Relaxed structures: WMoS3Te

Shear strain was applied to WMoS3Te between [1-100] and [0001]. The strain is the decrease of the right angle between them, in hundredths of a radian. Indices refer to the conventional cell of the ordered crystal (P3m1). Only the atoms relaxed in the strained cells.

WMoS3Te (P3m1), +0.75% shear strain between [1-100] and [0001], relaxed in PBE+D3(BJ) (VASP):
{"group": "Cm", "cell": {"a": 5.595, "b": 3.23, "c": 12.522, "beta": 90.43}, "sites": [["Mo", "2a", 0.3324, 0, 0.7314], ["S", "2a", 0.1639, 0.5, 0.6112], ["S", "2a", 0.3321, 0, 0.133], ["S", "2a", 0.336, 0, 0.3804], ["Te", "2a", 0.1682, 0.5, 0.8875], ["W", "2a", 0.1674, 0.5, 0.2566]]}

WMoS3Te (P3m1), +1.5% shear strain between [1-100] and [0001], relaxed in PBE+D3(BJ) (VASP):
{"group": "Cm", "cell": {"a": 5.595, "b": 3.23, "c": 12.522, "beta": 90.86}, "sites": [["Mo", "2a", 0.3316, 0, 0.7314], ["S", "2a", 0.1612, 0.5, 0.6112], ["S", "2a", 0.3309, 0, 0.133], ["S", "2a", 0.3386, 0, 0.3804], ["Te", "2a", 0.1698, 0.5, 0.8875], ["W", "2a", 0.168, 0.5, 0.2566]]}

WMoS3Te (P3m1), +2.25% shear strain between [1-100] and [0001], relaxed in PBE+D3(BJ) (VASP):
{"group": "Cm", "cell": {"a": 5.595, "b": 3.23, "c": 12.523, "beta": 91.29}, "sites": [["Mo", "2a", 0.3309, 0, 0.7314], ["S", "2a", 0.1586, 0.5, 0.6112], ["S", "2a", 0.3294, 0, 0.133], ["S", "2a", 0.341, 0, 0.3804], ["Te", "2a", 0.1715, 0.5, 0.8875], ["W", "2a", 0.1685, 0.5, 0.2566]]}
